La2P (Fm-3m)

This crystal was built from Sr2P (Fm-3m) by replacing Sr by La.

How was it computed?
We optimised the atoms and lattice with plane-wave r2SCAN in our DFT code, keeping the symmetry. For comparison we relaxed it with PBEsol (our DFT code).

Computing times, on virtual CPUs of a shared AMD EPYC server
Method | k-points | One run
r2SCAN (our DFT code) | 9×9×9 | 20 s on 1 CPU
PBEsol (our DFT code) | 9×9×9 | 14 s on 1 CPU
SCAN+rVV10 (VASP) | 9×9×9 | not given
LAK (VASP) | 9×9×9 | not given
HSE06 (our DFT code) | 7×7×7 | 31 s on 2 CPUs
HISS+SOC (our DFT code) | 7×7×7 | 89 s on 8 CPUs
RPA@r2SCAN (VASP) | n/a | not given
One run is the wall time to compute the 3-atom cell from scratch, at fixed geometry with those k-points, plus any analysis of its bands, orbitals and charges, which differs between methods. The RPA's time for a cell covers about twenty starts of its program, on the primitive cell and several k-meshes, which count as one run.

The formation energy's elemental references include orthorhombic P. The plasma energy is the unscreened one, from the bands' slopes on the Fermi surface, which was sampled on a fine grid of its own, and not on the k-mesh. It is not the plasmon's energy, which is shifted by transitions between bands. Among metals that have been measured, Drude fits to optical data mostly come within 10% of such values for simple and noble metals. They are up to about 40% lower for transition metals and their compounds, and lower still for strongly correlated ones. The resistivity is only the part that phonons cause in a perfect, ordered crystal, by the Boltzmann equation with harmonic phonons and no thermal expansion. ABINIT's is scaled to our DFT code's PBEsol plasma energy. In tests, half of 74 compounds measured 1.1 to 2 times r2SCAN's value, or 1.2 to 2.1 times PBEsol's, in part from their defects. A quarter measured more, carbides often several times as much, and a few about a third less than was computed.

Where are the atoms?
The crystal is cubic, Fm-3m (No. 225), with a = 7.049 Å. Its sites are P 4a (0, 0, 0); La 8c (1/4, 1/4, 1/4).

What does the calculation predict?
Property | Method and value
Formation energy (eV/atom) | r2SCAN gives −1.085, PBEsol gives −0.964
Volume per atom (Å³) | r2SCAN gives 29.19, PBEsol gives 27.82
Resistivity from phonons at 300 K (mean over directions), in μΩ cm | r2SCAN gives 16.7, PBEsol gives 14.5
Drude plasma energy (mean over directions), in eV | r2SCAN gives 3.57, PBEsol gives 3.73

It has no band gap in r2SCAN, and the states at the Fermi level are mainly La d. It has none in HSE06 or HISS+SOC either.

What is known of its stability?
At 0 K, r2SCAN finds no imaginary vibration in a supercell of 24 atoms. The RPA's numerical error is about 5 meV per atom in a crystal with a clear gap and 15 in one without, or at times three times that, so it doesn't resolve smaller differences. In RPA@r2SCAN (VASP), at the r2SCAN geometry, this crystal's formation energy from the elements is −0.976 eV/atom.